HfZrB (P2/c)

HfZrB was built from Zr2B (R-3m) by making a 2 + 2 superlattice of Zr and Hf (11-20) planes.

Method
We optimised the atoms and lattice with plane-wave r2SCAN in VASP, keeping the symmetry. For comparison we relaxed it with PBEsol (VASP) and the machine-learned potential MACE-MPA-0.

Computing times, on virtual CPUs of a shared Intel Xeon server
Method | k-points | One run
r2SCAN (VASP) | 6×5×3 | 4.1 min on 16 CPUs
PBEsol (VASP) | 6×5×3 | 3.4 min on 12 CPUs
MACE-MPA-0 | n/a | under 1 s on 1 CPU
One run is the wall time to compute the 24-atom cell from scratch, at fixed geometry with those k-points, plus any analysis of its bands, orbitals and charges, which differs between methods.

The density of states is a broadened average over interpolated bands, and can be 20% or more from the value at the Fermi level itself.

Structure
The crystal is monoclinic, P2/c (No. 13), with a = 11.468 Å, b = 6.371 Å, c = 5.513 Å, β = 99.2°. Its sites are B 4g (0.0007, 0.625, 0.083), 4g (0.0006, 0.125, 0.084); Hf 4g (0.1498, 0.376, 0.300), 4g (0.3880, 0.382, 0.053); Zr 4g (0.1525, 0.126, 0.801), 4g (0.3913, 0.131, 0.540).

Properties
Formation energy (eV/atom): r2SCAN gives −0.513, PBEsol gives −0.520, MACE-MPA-0 gives −0.486
Volume per atom (Å³): r2SCAN gives 16.57, PBEsol gives 16.13, MACE-MPA-0 gives 16.62
Bulk modulus (GPa): MACE-MPA-0 gives 131
Density of states within 0.4 eV of E_F (states/eV per atom): r2SCAN gives 0.56, PBEsol gives 0.62

It has no band gap in r2SCAN, and the states at the Fermi level are mainly Zr d and Hf d.

Stability
At 0 K, MACE-MPA-0 finds no imaginary vibration at the zone centre.